Relaxed structures: K6CuSi2O8

In K6CuSi2O8, one O atom in 16 (site 4 of 4) was replaced by F or P. All runs used one cell of 34 atoms, in which the atoms and the lattice relaxed.

F substituting for O (site 4 of 4) in K6CuSi2O8 (P-1), 1 in 16, spin-polarized, relaxed in HSE06:
34
Lattice="-3.8625 6.2557 -0.0393 -1.9366 -5.4856 7.6765 6.6012 0.8545 7.7862" pbc="T T T"
Cu 0.029 -0.003 0.075
O -0.922 1.611 0.257
Si -0.637 1.839 1.902
O 0.368 0.626 2.331
K -2.296 4.589 2.5
O -2.065 1.773 2.701
K -1.416 -0.78 3.634
K 1.897 1.68 4.146
O 2.396 -0.847 5.134
K -1.206 2.617 5.175
O 0.184 -2.311 5.574
O 2.725 3.69 5.726
O 0.025 0.375 5.834
Si 1.009 -0.967 5.97
K -2.011 -1.4 7.249
K 0.203 5.053 7.227
O 1.293 -0.85 7.615
Cu 0.366 0.874 7.695
O -0.61 2.564 7.819
K 0.511 -3.422 8.28
K 2.932 2.91 8.318
Si -0.244 2.705 9.446
O 0.752 1.373 9.542
O -1.859 -2.192 9.8
O 0.576 4.068 9.786
K 1.931 -0.884 10.226
O 2.277 -3.671 10.39
K -1.194 0.005 11.145
K 2.22 2.698 11.672
O 0.689 0.826 12.738
F 2.957 -0.454 12.867
K 3.07 -3.259 13.06
Si 1.388 -0.327 13.573
O 1.758 0.042 15.118

F substituting for O (site 4 of 4) in K6CuSi2O8 (P-1), 1 in 16, spin-polarized, relaxed in PBEsol:
34
Lattice="-3.8192 6.2171 -0.0112 -1.952 -5.4409 7.564 6.53 0.8848 7.6678" pbc="T T T"
Cu 0.022 0.003 0.079
O -0.886 1.629 0.218
Si -0.62 1.831 1.884
O 0.389 0.604 2.302
K -2.299 4.535 2.48
O -2.065 1.748 2.666
K -1.425 -0.784 3.561
K 1.886 1.676 4.107
O 2.381 -0.838 5.044
K -1.174 2.625 5.096
O 0.155 -2.314 5.466
O 2.708 3.694 5.626
O -0.01 0.385 5.736
Si 0.981 -0.964 5.873
K -1.996 -1.334 7.173
K 0.195 5.072 7.156
O 1.255 -0.853 7.532
Cu 0.345 0.887 7.594
O -0.61 2.594 7.698
K 0.474 -3.416 8.136
K 2.88 2.882 8.182
Si -0.266 2.723 9.341
O 0.74 1.384 9.44
O -1.86 -2.15 9.7
O 0.551 4.091 9.711
K 1.838 -0.879 10.114
O 2.191 -3.626 10.239
K -1.234 0.043 10.999
K 2.195 2.702 11.531
O 0.615 0.898 12.561
F 2.918 -0.345 12.699
K 3.052 -3.133 12.846
Si 1.326 -0.26 13.396
O 1.686 0.079 14.967

F substituting for O (site 4 of 4) in K6CuSi2O8 (P-1), 1 in 16, spin-polarized, relaxed in r2SCAN:
34
Lattice="-3.8196 6.2531 -0.019 -1.9363 -5.472 7.5827 6.5246 0.8768 7.6895" pbc="T T T"
Cu 0.027 0.002 0.074
O -0.869 1.645 0.229
Si -0.613 1.834 1.887
O 0.387 0.608 2.294
K -2.329 4.541 2.491
O -2.051 1.748 2.664
K -1.428 -0.794 3.575
K 1.889 1.683 4.107
O 2.371 -0.831 5.068
K -1.134 2.659 5.094
O 0.163 -2.308 5.479
O 2.697 3.707 5.627
O -0.009 0.378 5.755
Si 0.979 -0.963 5.891
K -1.996 -1.333 7.194
K 0.208 5.11 7.171
O 1.247 -0.855 7.542
Cu 0.35 0.891 7.61
O -0.584 2.611 7.718
K 0.478 -3.429 8.149
K 2.878 2.885 8.201
Si -0.249 2.733 9.355
O 0.742 1.393 9.456
O -1.84 -2.188 9.738
O 0.57 4.089 9.73
K 1.823 -0.897 10.149
O 2.214 -3.649 10.252
K -1.236 0.041 11.014
K 2.206 2.69 11.573
O 0.619 0.867 12.603
F 2.91 -0.369 12.729
K 3.077 -3.16 12.871
Si 1.331 -0.289 13.422
O 1.678 0.051 14.983

P substituting for O (site 4 of 4) in K6CuSi2O8 (P-1), 1 in 16, spin-polarized, relaxed in HSE06:
34
Lattice="-4.1764 6.2758 0.0015 -2.3187 -5.5909 7.5856 6.81 0.7088 7.2954" pbc="T T T"
Si -0.863 1.835 1.72
O 0.064 0.459 1.899
O -0.061 3.149 2.213
K -2.509 4.568 2.302
O -2.313 1.701 2.435
K -1.556 -0.893 3.541
K 1.9 1.6 3.688
O 2.507 -0.93 4.936
K -1.375 2.495 4.886
O 0.226 -2.319 5.261
O 0.192 0.397 5.513
Si 1.08 -1.003 5.695
P -3.949 -0.404 5.68
K -0.103 4.902 7.171
K -1.683 -1.678 7.337
Cu 6.529 0.694 7.349
O 1.229 -0.934 7.365
Cu 0.237 0.763 7.43
O 2.81 5.056 7.398
O -0.818 2.4 7.525
K 2.979 2.459 7.521
O -3.35 -3.814 7.643
K -3.49 2.333 7.562
Si -0.72 2.428 9.194
O 0.292 1.11 9.36
O -0.046 3.794 9.752
O -2.18 2.203 9.872
K 1.615 -1.138 9.983
K 2.08 2.608 10.968
K -1.664 -0.204 11.08
K 2.945 -3.063 12.321
O 0.419 -1.772 12.568
O -0.174 0.896 13.038
Si 0.773 -0.421 13.358

P substituting for O (site 4 of 4) in K6CuSi2O8 (P-1), 1 in 16, spin-polarized, relaxed in PBEsol (doubtful):
34
Lattice="-4.1613 6.2279 0.0369 -2.2976 -5.4974 7.4973 6.733 0.7099 7.2153" pbc="T T T"
Si -0.897 1.83 1.723
O 0.051 0.452 1.889
O -0.093 3.144 2.238
K -2.506 4.547 2.306
O -2.357 1.683 2.43
K -1.543 -0.898 3.508
K 1.867 1.608 3.653
K -1.401 2.48 4.854
O -1.646 5.333 4.9
O 0.234 -2.313 5.197
O 0.172 0.417 5.438
Si 1.081 -0.982 5.628
P -3.849 -0.408 5.634
K -0.112 4.901 7.128
K -1.628 -1.623 7.3
O 1.23 -0.903 7.306
Cu 6.445 0.715 7.257
Cu 0.212 0.784 7.357
O -0.852 2.417 7.442
O 2.748 5.049 7.351
O -3.345 -3.713 7.543
K -3.512 2.288 7.492
K 2.87 2.453 7.455
Si -0.761 2.446 9.122
O 0.251 1.115 9.292
O -0.073 3.815 9.681
O -2.231 2.229 9.802
K 1.595 -1.087 9.881
K 1.994 2.581 10.919
K -1.659 -0.152 10.995
K 2.883 -2.966 12.188
O 0.371 -1.692 12.427
O -0.128 1.013 12.885
Si 0.79 -0.342 13.217

P substituting for O (site 4 of 4) in K6CuSi2O8 (P-1), 1 in 16, spin-polarized, relaxed in r2SCAN:
34
Lattice="-4.1441 6.2589 0.0082 -2.2566 -5.5383 7.5193 6.7569 0.7144 7.2801" pbc="T T T"
Si -0.843 1.843 1.715
O 0.113 0.482 1.883
O -0.05 3.159 2.219
K -2.468 4.57 2.3
O -2.29 1.684 2.431
K -1.509 -0.896 3.478
K 1.89 1.606 3.689
K -1.369 2.487 4.872
O -1.622 5.359 4.907
O 0.256 -2.318 5.213
O 0.183 0.393 5.471
P -3.856 -0.38 5.627
Si 1.094 -0.995 5.655
K -0.067 4.926 7.127
K -1.615 -1.615 7.285
O 1.24 -0.928 7.327
Cu 6.492 0.714 7.326
Cu 0.248 0.778 7.385
O 2.779 5.049 7.403
K -3.499 2.351 7.546
O -0.801 2.422 7.476
K 2.908 2.444 7.533
O -3.272 -3.743 7.57
Si -0.695 2.456 9.145
O 0.324 1.14 9.314
O -0.019 3.824 9.698
O -2.151 2.23 9.832
K 1.624 -1.113 9.932
K 2.067 2.617 10.947
K -1.592 -0.169 11.013
K 2.942 -3.015 12.262
O 0.44 -1.732 12.511
O -0.114 0.946 12.958
Si 0.823 -0.382 13.296
